Computed properties of Y2Sc3 (I4/mmm)

The starting structure is a calculated one from the Alexandria database (agm003193821).

Our DFT code relaxed the cell in PBEsol, with our DFT code's soft PAW datasets, plane waves to 420 eV, Gaussian smearing of 0.1 eV. That geometry also served for the hybrid HSE06 (our DFT code). A copy was also relaxed with the machine-learned potential PET-OMAD-S.

Computing times, on virtual CPUs of a shared AMD EPYC server
Method | k-points | One run
PBEsol (our DFT code) | 12×12×12 | 47 s on 1 CPU
HLE17 (VASP) | 12×12×12 | not given
r2SCAN (VASP) | 12×12×12 | not given
HSE06 (our DFT code) | 11×11×11 | 32 s on 16 CPUs
PET-OMAD-S | n/a | under 1 s on 1 CPU
One run is the wall time to compute the 5-atom cell from scratch, at fixed geometry with those k-points, plus any analysis of its bands, orbitals and charges, which differs between methods.

HSE06 tends to make a metal's bands too wide and its moments too large, so a GGA is often nearer to measurement. The density of states is a broadened average over interpolated bands, and can be 20% or more from the value at the Fermi level itself.

Property | PBEsol | HSE06 | PET-OMAD-S
Formation energy (eV/atom) | 0.062 | n/a | 0.060
Volume per atom (Å³) | 26.39 | n/a | 26.33
Bulk modulus (GPa) | 48 | n/a | 44
Density of states at E_F (states/eV per atom) | 1.77 | 1.43 | n/a
Shear modulus (GPa) | 23 | n/a | 23
Debye temperature from elasticity (K) | 270 | n/a | 268
Highest phonon at Γ (cm⁻¹) | 194 | n/a | 186

It has no band gap in PBEsol, and the states at the Fermi level are mainly Sc d and Y d. It has none in HSE06 either. r2SCAN in our DFT code has no result, as it relaxes the parent to another structure.

At 0 K, PBEsol finds no imaginary vibration at the zone centre. In PBEsol it is unstable against its elements.

data_Y2Sc3
_symmetry_space_group_name_H-M 'I4/mmm'
_symmetry_Int_Tables_number 139
_cell_length_a 3.363
_cell_length_b 3.363
_cell_length_c 23.338
_cell_angle_alpha 90
_cell_angle_beta 90
_cell_angle_gamma 90
loop_
_atom_site_label
_atom_site_fract_x
_atom_site_fract_y
_atom_site_fract_z
Sc1 0 0 0
Sc2 0 0 0.4077
Y1 0 0 0.1943